Relaxed structures: AgBiO2

Hydrostatic pressure was applied to AgBiO2. The atoms and the lattice relaxed at each pressure.

AgBiO2 (P4mm), at 3 GPa, relaxed in PBEsol (Quantum ESPRESSO) (doubtful):
{"group": "P4mm", "cell": {"a": 4.026, "c": 3.516}, "sites": [["Ag", "1a", 0, 0, 0.6865], ["Bi", "1b", 0.5, 0.5, 0.3005], ["O", "2c", 0, 0.5, 0.0065]]}

AgBiO2 (P4mm), at 4.5 GPa, relaxed in PBEsol (Quantum ESPRESSO) (doubtful):
{"group": "P4mm", "cell": {"a": 4.017, "c": 3.465}, "sites": [["Ag", "1a", 0, 0, 0.6804], ["Bi", "1b", 0.5, 0.5, 0.3063], ["O", "2c", 0, 0.5, 0.0067]]}

AgBiO2 (P4mm), at 6 GPa, relaxed in PBEsol (Quantum ESPRESSO):
{"group": "P4mm", "cell": {"a": 4.01, "c": 3.423}, "sites": [["Ag", "1a", 0, 0, 0.6751], ["Bi", "1b", 0.5, 0.5, 0.3113], ["O", "2c", 0, 0.5, 0.0068]]}
